Crystal record: NiAu3In8 (Pm-3m)

This crystal was built from AuIn2 (Fm-3m) by replacing 25% of the Au by Ni in an ordered pattern.

Method
The geometry is from r2SCAN (VASP, 450 eV cutoff) under symmetry constraints. Values from PBEsol (VASP) follow a separate relaxation.

Computing times, on virtual CPUs of a shared Intel Xeon server
Method | k-points | One run
r2SCAN (VASP) | 5×5×5 | 2.8 min on 4 CPUs
PBEsol (VASP) | 5×5×5 | 1.9 min on 1 CPU
rSCAN (VASP) | 5×5×5 | 8.4 min on 2 CPUs
OFR2 (VASP) | 5×5×5 | 3.4 min on 2 CPUs
One run is the wall time to compute the 12-atom cell from scratch, at fixed geometry with those k-points, plus any analysis of its bands, orbitals and charges, which differs between methods.

r2SCAN: This metal's shear constants change too much with the k-mesh or smearing to give. The properties listed below are for a state with no moment on Ni. The thermal expansion is from quasi-harmonic theory to first order, for the perfect crystal. Against 74 measured crystals, r2SCAN's mean coefficient was typically 10% off, and one time in ten 30% or more. PBEsol's was no worse, at 9% and 21%. The phonons were computed in supercells, with k-meshes of their own and a smearing of 0.3 eV. The learned potential's expansion is only a rough guide: typically 10% off PBEsol's, and at times a third or more. A metal's electrons add a small part, which the learned potential leaves out. The heat capacity is that of harmonic phonons and any free electrons at the static lattice, with the work of expansion. Against 65 measured crystals, the heat capacity in r2SCAN or PBEsol was typically 1.5% off, and one time in ten 5% or more.

Structure
The crystal is cubic (Pm-3m). Its primitive cell in extended XYZ format, in Å:
12
Lattice="0 -6.4667 0 0 0 6.4667 -6.4667 0 0" pbc="T T T"
In -4.918 -4.918 1.549
In -1.549 -4.918 4.918
In -1.549 -1.549 1.549
In -4.918 -1.549 4.918
In -1.549 -1.549 4.918
In -4.918 -1.549 1.549
In -4.918 -4.918 4.918
In -1.549 -4.918 1.549
Ni 0 0 0
Au -3.233 0 3.233
Au -3.233 -3.233 0
Au 0 -3.233 3.233

Stability
At 0 K, r2SCAN finds no imaginary vibration at the zone centre.

Properties
Method | Formation energy (eV/atom) | Volume per atom (Å³) | Mean linear thermal expansion coefficient at 300 K (10⁻⁶/K) | Heat capacity at constant pressure at 300 K (J/(K·mol of atoms))
r2SCAN | −0.279 | 22.54 | 16.7 | 25.4
PBEsol | −0.222 | 22.15 | 16.5 | 25.3

It has no band gap in r2SCAN.